Crystal record: SrCa3Au4As4 (C2/m)

SrCa3Au4As4 was derived from LaAuAs (P63/mmc) by replacing La by Sr, then replacing 75% of the Sr by Ca in an ordered pattern.

We optimised the atoms and lattice with plane-wave r2SCAN in our DFT code, keeping the symmetry. For comparison we relaxed it with PBEsol (our DFT code) and the machine-learned potential SevenNet-l3i5.

Computing times, on virtual CPUs of a shared AMD EPYC server
Method | k-points | One run
r2SCAN (our DFT code) | 6×6×6 | 1.7 min on 2 CPUs
PBEsol (our DFT code) | 6×6×6 | 2.1 min on 1 CPU
HSE06 (VASP) | 3×3×3 | not given
SevenNet-l3i5 | n/a | under 1 s on 1 CPU
One run is the wall time to compute the 12-atom cell from scratch, at fixed geometry with those k-points, plus any analysis of its bands, orbitals and charges, which differs between methods.

data_SrCa3Au4As4
_symmetry_space_group_name_H-M 'C2/m'
_symmetry_Int_Tables_number 12
_cell_length_a 17.94
_cell_length_b 4.433
_cell_length_c 7.671
_cell_angle_alpha 90
_cell_angle_beta 115.31
_cell_angle_gamma 90
loop_
_atom_site_label
_atom_site_fract_x
_atom_site_fract_y
_atom_site_fract_z
As1 0.6258 0 0.2914
As2 0.1273 0 0.7955
Ca1 0 0 0
Sr1 0 0.5 0.5
Ca2 0.2496 0 0.2474
Au1 0.1309 0 0.4624
Au2 0.3711 0 0.0364

Formation energy (eV/atom): r2SCAN gives −1.010, PBEsol gives −0.894, SevenNet-l3i5 gives −0.890
Volume per atom (Å³): r2SCAN gives 22.98, PBEsol gives 22.35, SevenNet-l3i5 gives 23.71
Bulk modulus (GPa): PBEsol gives 67, SevenNet-l3i5 gives 54
Shear modulus (GPa): PBEsol gives 33, SevenNet-l3i5 gives 19
Debye temperature from elasticity (K): PBEsol gives 239, SevenNet-l3i5 gives 182

It has no band gap in r2SCAN.

At 0 K, r2SCAN finds no imaginary vibration at the zone centre, though PBEsol finds a vibration that is very soft or unstable.